Relaxed structures: GaAlAsSb

In strained GaAlAsSb, one Sb atom in 9 was replaced by Ge, Se or Te. All runs used one cell of 36 atoms, in which the atoms and the lattice normal to the strained plane relaxed.

Ge substituting for Sb in GaAlAsSb (P3m1), under -2% of biaxial strain in the (0001) plane (on the ordered crystal's own axes), 1 in 9, relaxed in LDA (VASP):
{"group": "R3m", "cell": {"a": 12.101, "c": 20.598}, "sites": [["Al", "3a", 0, 0, 0.1614], ["Al", "3a", 0, 0, 0.4945], ["Al", "3a", 0, 0, 0.8364], ["Al", "18c", 0.0008, 0.3336, 0.8282], ["As", "9b", 0.22, 0.11, 0.7924], ["As", "9b", 0.2216, 0.1108, 0.1229], ["As", "9b", 0.222, 0.4441, 0.1242], ["Ga", "9b", 0.2059, 0.1029, 0.0044], ["Ga", "9b", 0.2217, 0.4433, 0.0063], ["Ga", "9b", 0.2221, 0.1111, 0.6748], ["Ge", "3a", 0, 0, 0.9561], ["Sb", "3a", 0, 0, 0.2902], ["Sb", "3a", 0, 0, 0.6235], ["Sb", "18c", 0.0031, 0.3342, 0.6239]]}

Se substituting for Sb in GaAlAsSb (P3m1), under -2% of biaxial strain in the (0001) plane (on the ordered crystal's own axes), 1 in 9, relaxed in LDA (VASP):
{"group": "R3m", "cell": {"a": 12.101, "c": 20.636}, "sites": [["Al", "3a", 0, 0, 0.1622], ["Al", "3a", 0, 0, 0.4965], ["Al", "3a", 0, 0, 0.8324], ["Al", "18c", 0.0003, 0.3318, 0.1618], ["As", "9b", 0.2204, 0.1102, 0.122], ["As", "9b", 0.2215, 0.1107, 0.7939], ["As", "9b", 0.2215, 0.1108, 0.4582], ["Ga", "9b", 0.2194, 0.1097, 0.0034], ["Ga", "9b", 0.2209, 0.1105, 0.6752], ["Ga", "9b", 0.2211, 0.1105, 0.3405], ["Sb", "3a", 0, 0, 0.29], ["Sb", "3a", 0, 0, 0.6244], ["Sb", "18c", 0.0016, 0.3345, 0.9564], ["Se", "3a", 0, 0, 0.9549]]}

Te substituting for Sb in GaAlAsSb (P3m1), under -2% of biaxial strain in the (0001) plane (on the ordered crystal's own axes), 1 in 9, relaxed in LDA (VASP):
{"group": "R3m", "cell": {"a": 12.101, "c": 20.77}, "sites": [["Al", "3a", 0, 0, 0.163], ["Al", "3a", 0, 0, 0.4962], ["Al", "3a", 0, 0, 0.8249], ["Al", "18c", 0.0002, 0.3339, 0.829], ["As", "9b", 0.2216, 0.1108, 0.1244], ["As", "9b", 0.2217, 0.4434, 0.458], ["As", "9b", 0.222, 0.111, 0.4581], ["Ga", "9b", 0.2189, 0.4378, 0.6738], ["Ga", "9b", 0.2215, 0.1107, 0.3407], ["Ga", "9b", 0.222, 0.111, 0.6734], ["Sb", "3a", 0, 0, 0.2904], ["Sb", "3a", 0, 0, 0.6237], ["Sb", "18c", 0.0016, 0.3348, 0.9562], ["Te", "3a", 0, 0, 0.9549]]}
